Crystal record: RbLiMgCl4 (I4mm)

This crystal was modelled from RbKMgCl4 (I4mm) by replacing K by Li.

We optimised the atoms and lattice with plane-wave r2SCAN in our DFT code, keeping the symmetry. We then ran the hybrid HSE06 (our DFT code) on the result. For comparison we relaxed it with PBEsol (our DFT code).

Computing times, on virtual CPUs of a shared AMD EPYC server
Method | k-points | One run
r2SCAN (our DFT code) | 5×5×5 | 34 s on 1 CPU
PBEsol (our DFT code) | 5×5×5 | 20 s on 1 CPU
rSCAN (GPAW) | 5×5×5 | not given
DD-r2SCANH (our DFT code) | 3×3×3 | 66 s on 1 CPU
HSE06 (our DFT code) | 3×3×3 | 40 s on 1 CPU
One run is the wall time to compute the 7-atom cell from scratch, at fixed geometry with those k-points, plus any analysis of its bands, orbitals and charges, which differs between methods. One run of DD-r2SCANH (our DFT code) leaves out the run for its permittivity. Semilocal runs correct the energies, forces and stresses of HSE06 (our DFT code) for a coarse k-mesh, and a single run's time leaves them out.

A machine-learned potential finds that this structure, once disturbed, distorts and gains at least 81 meV per atom. The HSE06 k-mesh is coarse, which can put its gap about 0.05 eV off.

{"space_group": "I4mm (No. 107)", "abc_angstrom": [4.75, 4.75, 16.966], "angles": [90, 90, 90], "sites": [["Mg", "2a", 0, 0, 0.3347], ["Cl", "2a", 0, 0, 0.5498], ["Cl", "2a", 0, 0, 0.1961], ["Cl", "4b", 0, 0.5, 0.3645], ["Li", "2a", 0, 0, 0.6809], ["Rb", "2a", 0, 0, 0.0056]]}

At 0 K, r2SCAN finds it unstable, with imaginary vibration at the zone centre (down to 159i cm⁻¹).

Property | r2SCAN | HSE06 | PBEsol
Band gap (eV) | 4.79 | 5.39 | 4.06
Formation energy (eV/atom) | −2.037 | n/a | −1.810
Volume per atom (Å³) | 27.34 | n/a | 26.68
Harmonic-mean electron mass (m_e) | 0.481 | 0.471 | 0.448
Harmonic-mean hole mass (m_e) | 1.24 | 1.18 | 1.21

In r2SCAN the gap is indirect; the valence edge is mainly Cl p; the conduction edge is mainly Li s, Cl s and Rb s. The hybrid DD-r2SCANH in our DFT code disagrees on the band gap, giving 7.61 eV. Local-orbital optB88-vdW in the program CP2K has no result, as it relaxes the crystal to another structure. OFR2 in the program VASP has no result, as its relaxation didn't settle in 14 steps.